Hf2Zr2CN3 (Cm)

This crystal was derived from Zr4CN3 (C2/m; itself made from ZrN by substitution) by making a 4 + 4 superlattice of Zr and Hf (001) planes ({311} on the underlying cubic axes).

VASP relaxed the cell in r2SCAN, with PBE PAW potentials (C, N, Zr_sv, Hf_pv), a 520 eV cutoff, Gaussian smearing of 0.1 eV. A copy was also relaxed with the machine-learned potential PET-OMAD-S.

Computing times, on virtual CPUs of a shared server
Method | k-points | One run
r2SCAN (VASP) | 11×11×3 | 3.2 min on 16 CPUs
SCAN (VASP) | 11×11×3 | 3.7 min on 12 CPUs
PET-OMAD-S | n/a | under 1 s on 1 CPU
One run is the wall time to compute the 16-atom cell from scratch, at fixed geometry with those k-points, plus any analysis of its bands, orbitals and charges, which differs between methods.

The density of states is a broadened average over interpolated bands, and can be 20% or more from the value at the Fermi level itself. The formation energy's elemental references include diamond-cubic C.

Formation energy (eV/atom): r2SCAN gives −1.821, PET-OMAD-S gives −1.760
Volume per atom (Å³): r2SCAN gives 12.03, PET-OMAD-S gives 11.80
Bulk modulus (GPa): PET-OMAD-S gives 242
Density of states within 0.4 eV of E_F (states/eV per atom): r2SCAN gives 0.27

It has no band gap in r2SCAN, and the states at the Fermi level are mainly Zr d and Hf d.

At 0 K, PET-OMAD-S finds no imaginary vibration in a supercell of 32 atoms.

data_Hf2Zr2CN3
_symmetry_space_group_name_H-M 'Cm'
_symmetry_Int_Tables_number 8
_cell_length_a 10.753
_cell_length_b 3.234
_cell_length_c 11.239
_cell_angle_alpha 90
_cell_angle_beta 100.03
_cell_angle_gamma 90
loop_
_atom_site_label
_atom_site_fract_x
_atom_site_fract_y
_atom_site_fract_z
C1 0.5004 0 0.2525
C2 0.4995 0 0.7474
N1 0.0012 0 0.003
N2 0.999 0 0.4971
N3 0.748 0 0.1296
N4 0.7542 0 0.6176
N5 0.2489 0 0.3764
N6 0.2488 0 0.8764
Hf1 0.122 0 0.1887
Zr1 0.1249 0 0.6876
Hf2 0.6233 0 0.4357
Zr2 0.6227 0 0.936
Hf3 0.8762 0 0.3117
Zr3 0.8768 0 0.8119
Zr4 0.3758 0 0.0648
Hf4 0.3782 0 0.5636